Computed properties of NaLi3Te2 (P-4m2)

This crystal was derived from NaLi3S2 (P-4m2) by replacing S by Te.

We optimised the atoms and lattice with plane-wave r2SCAN in VASP, keeping the symmetry. We then ran the hybrid HSE06 (VASP) on the result.

Computing times, on virtual CPUs of a shared Intel Xeon server
Method | k-points | One run
r2SCAN (VASP) | 6×6×4 | not given
r2SCAN+D3(BJ) (GPAW) | 6×6×4 | 60 s on 2 CPUs
TASK (GPAW) | 6×6×4 | 59 s on 2 CPUs
HSE06 (VASP) | 3×3×2 | not given
DD-r2SCANH (VASP) | 3×3×2 | not given
HSE06+BSE (VASP) | 8×8×5 | not given
One run is the wall time to compute the 6-atom cell from scratch, at fixed geometry with those k-points, plus any analysis of its bands, orbitals and charges, which differs between methods. One run of DD-r2SCANH (VASP) leaves out the run for its permittivity. The time of a method with +BSE in its name includes its semilocal bands and screening, but not the run whose gap it borrows.

Spin-orbit coupling is left out of the gap, though the crystal holds Te. A mobility here is the drift mobility that phonons alone allow, with no impurities, defects or alloy disorder; a Hall mobility can be 0.6 to 2 times that. It is from the Boltzmann equation at the r2SCAN geometry, with bands fitted to a separate HSE06 run and spin–orbit coupling added. The phonons and couplings are PBEsol's, as the program for them takes no meta-GGA. The phonons are adjusted to match the speeds of sound and zone-centre vibrations of r2SCAN (VASP), and PBEsol's permittivity is lowered by a rule tuned to measured ones. In tests with r2SCAN the mobility was 0.7 to 1.2 times the highest measured one for the purest crystals (Si, Ge, GaAs and InP). Across 33 crystals this ratio was typically 1.3, as it was with PBEsol, and between 0.8 and 5 in four cases out of five. A change of under about 10% can be numerical. For electrons, two kinds of valley lie so close in energy that HSE06's usual error could change the mobility greatly.

The crystal is tetragonal (P-4m2). Its primitive cell in extended XYZ format, in Å:
6
Lattice="4.7482 0 0 0 4.7482 0 0 0 6.7319" pbc="T T T"
Li 2.374 2.374 0
Li 2.374 2.374 3.366
Li 0 0 3.366
Na 0 0 0
Te 0 2.374 1.797
Te 2.374 0 4.935

Band gap (eV): r2SCAN gives 3.05, HSE06 gives 3.37
Formation energy (eV/atom): r2SCAN gives −1.166
Volume per atom (Å³): r2SCAN gives 25.30
Electron mobility at 300 K (mean over directions), in cm²/(V s): r2SCAN gives 61.4

In r2SCAN the gap is direct; the valence edge is mainly Te p. TASK in the program GPAW disagrees on the band gap, giving 4.26 eV. Excitons were added by the Bethe-Salpeter equation (HSE06+BSE, in VASP), on PBEsol bands moved rigidly to the gap of HSE06. The equation's k-mesh and limited bands can put its refractive index 5% off, or 10% near the absorption edge. HSE06's gap is often 1 to 3 eV too narrow in a wide-gap crystal, and about 1 eV in a thin film, which puts the excitons too low by as much, and an index up to 15% too high. In HSE06+BSE, the mean refractive index at 589 nm is 2.61.

At 0 K, r2SCAN finds no imaginary vibration at the zone centre.